Relaxed structures: La2AsSb

In La2AsSb, a fraction x of the As atoms was replaced by P. Every composition used one cell of 12 atoms with 3 of these sites, and the atoms and the lattice relaxed.

La2AsSb (started in R-3m), relaxed in GAM (VASP):
{"group": "C2/m", "cell": {"a": 7.9, "b": 4.562, "c": 7.955, "beta": 109.33}, "sites": [["As", "2d", 0, 0.5, 0.5], ["La", "4i", 0.2451, 0, 0.735], ["Sb", "2a", 0, 0, 0]]}

La2AsSb (R-3m), relaxed in HSE06 (our DFT code):
{"group": "R-3m", "cell": {"a": 4.485, "c": 22.114}, "sites": [["As", "3b", 0, 0, 0.5], ["La", "6c", 0, 0, 0.2453], ["Sb", "3a", 0, 0, 0]]}

La2AsSb (R-3m), relaxed in HISS (our DFT code):
{"group": "R-3m", "cell": {"a": 4.49, "c": 22.136}, "sites": [["As", "3b", 0, 0, 0.5], ["La", "6c", 0, 0, 0.2453], ["Sb", "3a", 0, 0, 0]]}

La2AsSb (R-3m), relaxed in rev-vdW-DF2 (CP2K):
{"group": "R-3m", "cell": {"a": 4.486, "c": 22.173}, "sites": [["As", "3b", 0, 0, 0.5], ["La", "6c", 0, 0, 0.2448], ["Sb", "3a", 0, 0, 0]]}

La6As2PSb3 (C2/m), relaxed in GAM (VASP):
{"group": "C2/m", "cell": {"a": 7.849, "b": 13.594, "c": 7.924, "beta": 109.28}, "sites": [["As", "4h", 0, 0.1664, 0.5], ["La", "4i", 0.2498, 0.5, 0.2675], ["La", "8j", 0.2409, 0.3363, 0.7317], ["P", "2d", 0, 0.5, 0.5], ["Sb", "2a", 0, 0, 0], ["Sb", "4g", 0, 0.3317, 0]]}

La6As2PSb3 (C2/m), relaxed in HSE06 (our DFT code):
{"group": "C2/m", "cell": {"a": 7.734, "b": 13.396, "c": 7.791, "beta": 109.33}, "sites": [["As", "4h", 0, 0.1665, 0.5], ["La", "4i", 0.2485, 0, 0.7344], ["La", "8j", 0.2427, 0.3352, 0.7335], ["P", "2d", 0, 0.5, 0.5], ["Sb", "2a", 0, 0, 0], ["Sb", "4g", 0, 0.3321, 0]]}

La6As2PSb3 (C2/m), relaxed in HISS (our DFT code):
{"group": "C2/m", "cell": {"a": 7.745, "b": 13.414, "c": 7.799, "beta": 109.33}, "sites": [["As", "4h", 0, 0.1665, 0.5], ["La", "4i", 0.2485, 0, 0.7345], ["La", "8j", 0.2428, 0.3351, 0.7337], ["P", "2d", 0, 0.5, 0.5], ["Sb", "2a", 0, 0, 0], ["Sb", "4g", 0, 0.3322, 0]]}

La6As2PSb3 (C2/m), relaxed in rev-vdW-DF2 (CP2K):
{"group": "C2/m", "cell": {"a": 7.734, "b": 13.394, "c": 7.811, "beta": 109.28}, "sites": [["As", "4h", 0, 0.1665, 0.5], ["La", "4i", 0.2482, 0, 0.7331], ["La", "8j", 0.242, 0.3353, 0.7319], ["P", "2d", 0, 0.5, 0.5], ["Sb", "2a", 0, 0, 0], ["Sb", "4g", 0, 0.332, 0]]}

La6AsP2Sb3 (C2/m), relaxed in PBEsol (our DFT code):
{"group": "C2/m", "cell": {"a": 7.6, "b": 13.162, "c": 7.69, "beta": 109.24}, "sites": [["As", "2d", 0, 0.5, 0.5], ["La", "4i", 0.2394, 0, 0.7299], ["La", "8j", 0.2456, 0.3314, 0.7311], ["P", "4h", 0, 0.1669, 0.5], ["Sb", "2a", 0, 0, 0], ["Sb", "4g", 0, 0.3349, 0]]}

La6AsP2Sb3 (C2/m), relaxed in HSE06 (our DFT code):
{"group": "C2/m", "cell": {"a": 7.7, "b": 13.337, "c": 7.771, "beta": 109.29}, "sites": [["As", "2d", 0, 0.5, 0.5], ["La", "4i", 0.2401, 0, 0.7313], ["La", "8j", 0.2459, 0.3315, 0.7322], ["P", "4h", 0, 0.1668, 0.5], ["Sb", "2a", 0, 0, 0], ["Sb", "4g", 0, 0.3346, 0]]}

La6AsP2Sb3 (C2/m), relaxed in HISS (our DFT code):
{"group": "C2/m", "cell": {"a": 7.712, "b": 13.356, "c": 7.778, "beta": 109.3}, "sites": [["As", "2d", 0, 0.5, 0.5], ["La", "4i", 0.2402, 0, 0.7316], ["La", "8j", 0.246, 0.3315, 0.7324], ["P", "4h", 0, 0.1668, 0.5], ["Sb", "2a", 0, 0, 0], ["Sb", "4g", 0, 0.3345, 0]]}

La6AsP2Sb3 (C2/m), relaxed in rev-vdW-DF2 (CP2K):
{"group": "C2/m", "cell": {"a": 7.697, "b": 13.329, "c": 7.791, "beta": 109.23}, "sites": [["As", "2d", 0, 0.5, 0.5], ["La", "4i", 0.2392, 0, 0.7294], ["La", "8j", 0.2454, 0.3314, 0.7306], ["P", "4h", 0, 0.1669, 0.5], ["Sb", "2a", 0, 0, 0], ["Sb", "4g", 0, 0.3348, 0]]}

La2PSb (R-3m), relaxed in r2SCAN (our DFT code):
{"group": "R-3m", "cell": {"a": 4.447, "c": 22.024}, "sites": [["La", "6c", 0, 0, 0.2434], ["P", "3b", 0, 0, 0.5], ["Sb", "3a", 0, 0, 0]]}

La2PSb (R-3m), relaxed in PBEsol (our DFT code):
{"group": "R-3m", "cell": {"a": 4.367, "c": 21.743}, "sites": [["La", "6c", 0, 0, 0.2429], ["P", "3b", 0, 0, 0.5], ["Sb", "3a", 0, 0, 0]]}

La2PSb (R-3m), relaxed in GAM (VASP):
{"group": "R-3m", "cell": {"a": 4.469, "c": 22.325}, "sites": [["La", "6c", 0, 0, 0.2421], ["P", "3b", 0, 0, 0.5], ["Sb", "3a", 0, 0, 0]]}

La2PSb (R-3m), relaxed in HSE06 (our DFT code):
{"group": "R-3m", "cell": {"a": 4.426, "c": 21.952}, "sites": [["La", "6c", 0, 0, 0.2433], ["P", "3b", 0, 0, 0.5], ["Sb", "3a", 0, 0, 0]]}

La2PSb (R-3m), relaxed in HISS (our DFT code):
{"group": "R-3m", "cell": {"a": 4.433, "c": 21.967}, "sites": [["La", "6c", 0, 0, 0.2434], ["P", "3b", 0, 0, 0.5], ["Sb", "3a", 0, 0, 0]]}

La2PSb (R-3m), relaxed in rev-vdW-DF2 (CP2K):
{"group": "R-3m", "cell": {"a": 4.422, "c": 22.021}, "sites": [["La", "6c", 0, 0, 0.2427], ["P", "3b", 0, 0, 0.5], ["Sb", "3a", 0, 0, 0]]}
